Relaxed structures: MgLa2Cu2

Films of MgLa2Cu2 with (101) faces were cut to different thicknesses. Each has the bulk's composition, and bare surfaces. The in-plane lattice was held at the bulk's, and all atoms relaxed.

The (101) surface of MgLa2Cu2 (P4/mbm), 3.5 Å film, relaxed in r2SCAN (VASP):
10
Lattice="7.9766 0 0 0 8.866 0 0 0 15.9285" pbc="T T F"
La 5.016 5.502 6.631
Cu 0.937 2.04 6.918
Mg 0.427 5.905 7.316
Cu 6.901 3.433 7.419
La 6.661 0.315 7.802
La 2.672 8.559 8.126
Cu 2.913 5.44 8.51
Mg 4.416 2.969 8.612
Cu 4.925 6.834 9.01
La 1.027 3.372 9.297

The (101) surface of MgLa2Cu2 (P4/mbm), 3.5 Å film, relaxed in PBEsol (VASP):
10
Lattice="7.7876 0 0 0 8.7048 0 0 0 15.9285" pbc="T T F"
La 4.797 5.473 6.604
Cu 1.031 2.066 6.93
Mg 0.393 5.782 7.334
Cu 6.705 3.369 7.36
La 6.543 0.297 7.754
La 2.65 8.415 8.174
Mg 4.287 2.931 8.595
Cu 2.811 5.343 8.568
Cu 4.925 6.646 8.999
La 0.903 3.239 9.325

The (101) surface of MgLa2Cu2 (P4/mbm), 5.2 Å film, relaxed in r2SCAN (VASP):
15
Lattice="7.9766 0 0 0 8.866 0 0 0 17.6683" pbc="T T F"
La 5.532 5.367 6.791
Cu 1.15 1.992 7.545
La 2.593 8.101 7.479
Mg 3.799 2.685 7.644
La 6.572 0.318 7.671
Cu 7.035 3.299 8.139
Cu 3.085 5.295 8.627
Mg 0 6.211 8.834
Cu 4.891 7.127 9.041
Cu 0.941 0.256 9.529
Mg 4.177 0.87 10.025
La 1.405 3.238 9.998
Cu 6.826 1.564 10.124
La 5.383 4.32 10.19
La 2.445 7.055 10.878

The (101) surface of MgLa2Cu2 (P4/mbm), 5.2 Å film, relaxed in PBEsol (VASP):
15
Lattice="7.7876 0 0 0 8.7048 0 0 0 17.6683" pbc="T T F"
La 5.367 5.337 6.8
La 2.555 7.936 7.459
La 6.426 0.309 7.626
Cu 1.123 1.948 7.587
Mg 3.733 2.644 7.641
Cu 6.838 3.273 8.139
Cu 2.976 5.187 8.608
Mg 0 6.098 8.834
Cu 4.811 7.009 9.06
Cu 0.95 0.218 9.53
Mg 4.055 0.847 10.028
La 1.362 3.182 10.043
Cu 6.665 1.543 10.081
La 5.233 4.26 10.209
La 2.42 6.858 10.868

The (101) surface of MgLa2Cu2 (P4/mbm), 7.0 Å film, relaxed in r2SCAN (VASP):
20
Lattice="7.9766 0 0 0 8.866 0 0 0 19.4082" pbc="T T F"
La 5.431 5.798 6.715
Cu 1.1 2.178 6.846
Mg 3.836 2.803 7.191
Cu 7.083 3.528 7.512
La 2.489 8.414 7.9
La 6.592 0.558 8.27
Cu 3.029 5.41 8.37
Mg 0.084 6.12 8.792
Cu 4.863 7.119 9.143
La 1.389 3.055 9.494
La 5.377 4.048 9.914
Cu 0.875 8.851 10.265
Mg 4.072 0.983 10.616
Cu 7.017 1.693 11.038
La 2.603 6.545 11.138
La 6.478 7.556 11.508
Cu 3.095 3.576 11.896
Mg 7.824 4.3 12.217
Cu 5.088 4.926 12.562
La 1.443 1.306 12.693

The (101) surface of MgLa2Cu2 (P4/mbm), 7.0 Å film, relaxed in PBEsol (VASP):
20
Lattice="7.7876 0 0 0 8.7048 0 0 0 19.4082" pbc="T T F"
La 5.288 5.799 6.729
Cu 1.065 2.156 6.853
Mg 3.773 2.79 7.182
Cu 6.88 3.518 7.511
La 2.447 8.261 7.847
La 6.454 0.575 8.271
Cu 2.936 5.328 8.372
Mg 0.072 6.035 8.818
Cu 4.781 7.003 9.194
La 1.348 2.976 9.492
La 5.242 3.998 9.916
Cu 0.888 8.676 10.214
Mg 3.966 0.939 10.59
Cu 6.83 1.646 11.036
La 2.561 6.4 11.137
La 6.341 7.418 11.561
Cu 2.986 3.456 11.897
Mg 7.667 4.184 12.226
Cu 4.959 4.818 12.555
La 1.394 1.176 12.68
